Relaxed structures: LiAuTaCl6

A uniaxial stress strained LiAuTaCl6 along [1-100]. Positive strain is tensile. Indices refer to the conventional cell of the ordered crystal (R3). The atoms and the rest of the lattice relaxed, so that the only stress is the imposed one.

LiAuTaCl6 (R3), -1% uniaxial strain along [1-100], relaxed in rev-vdW-DF2 (VASP):
9
Lattice="-1.8282 -5.8091 -3.2156 3.6777 -5.8222 0.0122 -1.8288 -5.8226 3.2411" pbc="T T T"
Cl 0.281 -9.987 -1.888
Cl -1.683 -7.201 -1.021
Cl 1.759 -7.199 -0.926
Li 0 -14.146 0.041
Ta 0.013 -8.501 0.024
Au 0.025 -4.321 -0.031
Cl -1.777 -9.996 0.735
Cl 1.527 -9.986 1.216
Cl -0.052 -7.206 2.02

LiAuTaCl6 (R3), -2% uniaxial strain along [1-100], relaxed in rev-vdW-DF2 (VASP):
9
Lattice="-1.8 -5.814 -3.2208 3.6481 -5.8403 0.0204 -1.8049 -5.8396 3.2698" pbc="T T T"
Cl 0.292 -10.006 -1.87
Cl -1.668 -7.215 -0.999
Cl 1.766 -7.213 -0.907
Au 0.048 -4.337 -0.062
Ta 0.027 -8.52 0.044
Li 0.004 -14.177 0.081
Cl -1.761 -10.024 0.748
Cl 1.535 -10.004 1.235
Cl -0.048 -7.226 2.042

LiAuTaCl6 (R3), -3% uniaxial strain along [1-100], relaxed in rev-vdW-DF2 (VASP):
9
Lattice="-1.7714 -5.8022 -3.2262 3.626 -5.8548 0.0486 -1.7665 -5.8529 3.3152" pbc="T T T"
Cl 0.302 -10.017 -1.824
Cl -1.639 -7.216 -0.958
Cl 1.778 -7.221 -0.874
Au 0.111 -4.339 -0.093
Li 0.011 -14.191 0.14
Ta 0.05 -8.527 0.09
Cl -1.747 -10.036 0.779
Cl 1.558 -10.012 1.27
Cl -0.028 -7.235 2.089

LiAuTaCl6 (R3), -3% uniaxial strain along [1-100], other dimensions held, relaxed in rev-vdW-DF2 (VASP):
9
Lattice="-1.7983 -5.808 -3.2111 3.5966 -5.808 0 -1.7983 -5.808 3.2111" pbc="T T T"
Cl 0.286 -9.977 -1.886
Cl -1.682 -7.182 -1.048
Cl 1.745 -7.173 -0.934
Au 0.044 -4.343 -0.069
Li -0.034 -14.11 0.019
Ta 0.005 -8.481 0.011
Cl -1.777 -9.998 0.691
Cl 1.496 -9.966 1.214
Cl -0.084 -7.178 2.001
